Relaxed structures: Li2BaAs2

In Li2BaAs2, one Li atom in 18 was replaced by Mg or Ca. All runs used one cell of 45 atoms, in which the atoms and the lattice relaxed.

Li2BaAs2 (I4/mmm), relaxed in r2SCAN+D3(BJ)-ATM:
{"group": "I4/mmm", "cell": {"a": 4.518, "c": 10.583}, "sites": [["As", "4e", 0, 0, 0.381], ["Ba", "2a", 0, 0, 0], ["Li", "4d", 0, 0.5, 0.25]]}

Mg substituting for Li in Li2BaAs2 (I4/mmm), 1 in 18, spin-polarized, relaxed in r2SCAN:
{"group": "I-4m2", "cell": {"a": 13.629, "c": 10.78}, "sites": [["As", "4f", 0, 0.5, 0.1314], ["As", "8i", 0, 0.1664, 0.1291], ["As", "8i", 0, 0.1666, 0.3695], ["As", "16j", 0.1665, 0.3327, 0.6322], ["Ba", "2d", 0, 0.5, 0.75], ["Ba", "8h", 0.1666, 0.3334, 0.25], ["Ba", "8i", 0, 0.169, 0.757], ["Li", "2a", 0, 0, 0], ["Li", "8g", 0.1668, 0.1668, 0.5], ["Li", "8g", 0.167, 0.167, 0], ["Li", "8i", 0, 0.3325, 0.5035], ["Li", "8i", 0, 0.3341, 0.0003], ["Mg", "2b", 0, 0, 0.5]]}

Mg substituting for Li in Li2BaAs2 (I4/mmm), 1 in 18, spin-polarized, relaxed in PBEsol:
{"group": "I-4m2", "cell": {"a": 13.464, "c": 10.672}, "sites": [["As", "4f", 0, 0.5, 0.1308], ["As", "8i", 0, 0.1664, 0.1283], ["As", "8i", 0, 0.1676, 0.3681], ["As", "16j", 0.1664, 0.3327, 0.6314], ["Ba", "2d", 0, 0.5, 0.75], ["Ba", "8h", 0.1666, 0.3334, 0.25], ["Ba", "8i", 0, 0.1692, 0.7574], ["Li", "2a", 0, 0, 0], ["Li", "8g", 0.1669, 0.1669, 0.5], ["Li", "8g", 0.1675, 0.1675, 0], ["Li", "8i", 0, 0.3331, 0.5029], ["Li", "8i", 0, 0.3345, 0.0003], ["Mg", "2b", 0, 0, 0.5]]}

Mg substituting for Li in Li2BaAs2 (I4/mmm), 1 in 18, spin-polarized, relaxed in r2SCAN+D3(BJ)-ATM:
{"group": "I-4m2", "cell": {"a": 13.545, "c": 10.69}, "sites": [["As", "4e", 0, 0, 0.3809], ["As", "8i", 0, 0.3331, 0.6194], ["As", "8i", 0, 0.3335, 0.3782], ["As", "16j", 0.1665, 0.1673, 0.8817], ["Ba", "2a", 0, 0, 0], ["Ba", "8g", 0.1666, 0.1666, 0.5], ["Ba", "8i", 0, 0.3311, 0.0075], ["Li", "2c", 0, 0.5, 0.25], ["Li", "8h", 0.1668, 0.3332, 0.75], ["Li", "8h", 0.1672, 0.3328, 0.25], ["Li", "8i", 0, 0.1658, 0.2502], ["Li", "8i", 0, 0.1675, 0.7533], ["Mg", "2d", 0, 0.5, 0.75]]}

Ca substituting for Li in Li2BaAs2 (I4/mmm), 1 in 18, relaxed in r2SCAN:
{"group": "I-4m2", "cell": {"a": 13.684, "c": 10.852}, "sites": [["As", "4f", 0, 0.5, 0.1324], ["As", "8i", 0, 0.1662, 0.127], ["As", "8i", 0, 0.1745, 0.3643], ["As", "16j", 0.1656, 0.3325, 0.6328], ["Ba", "2d", 0, 0.5, 0.75], ["Ba", "8h", 0.166, 0.334, 0.25], ["Ba", "8i", 0, 0.17, 0.7622], ["Ca", "2b", 0, 0, 0.5], ["Li", "2a", 0, 0, 0], ["Li", "8g", 0.1685, 0.1685, 0], ["Li", "8g", 0.1686, 0.1686, 0.5], ["Li", "8i", 0, 0.3338, 0.5025], ["Li", "8i", 0, 0.3344, 0.0006]]}

Ca substituting for Li in Li2BaAs2 (I4/mmm), 1 in 18, relaxed in PBEsol:
{"group": "I-4m2", "cell": {"a": 13.519, "c": 10.737}, "sites": [["As", "4f", 0, 0.5, 0.1321], ["As", "8i", 0, 0.1662, 0.1262], ["As", "8i", 0, 0.1748, 0.3637], ["As", "16j", 0.1656, 0.3326, 0.6319], ["Ba", "2d", 0, 0.5, 0.75], ["Ba", "8h", 0.1662, 0.3338, 0.25], ["Ba", "8i", 0, 0.1702, 0.7615], ["Ca", "2b", 0, 0, 0.5], ["Li", "2a", 0, 0, 0], ["Li", "8g", 0.1685, 0.1685, 0.5], ["Li", "8g", 0.1687, 0.1687, 0], ["Li", "8i", 0, 0.3341, 0.5022], ["Li", "8i", 0, 0.3345, 0.0006]]}

Ca substituting for Li in Li2BaAs2 (I4/mmm), 1 in 18, relaxed in r2SCAN+D3(BJ)-ATM:
{"group": "I-4m2", "cell": {"a": 13.599, "c": 10.771}, "sites": [["As", "4f", 0, 0.5, 0.6322], ["As", "8i", 0, 0.1663, 0.626], ["As", "8i", 0, 0.1747, 0.8639], ["As", "16j", 0.1655, 0.3325, 0.1324], ["Ba", "2c", 0, 0.5, 0.25], ["Ba", "8h", 0.1661, 0.3339, 0.75], ["Ba", "8i", 0, 0.1699, 0.2629], ["Ca", "2a", 0, 0, 0], ["Li", "2b", 0, 0, 0.5], ["Li", "8g", 0.1684, 0.1684, 0], ["Li", "8g", 0.1688, 0.1688, 0.5], ["Li", "8i", 0, 0.3338, 0.0025], ["Li", "8i", 0, 0.3346, 0.5006]]}
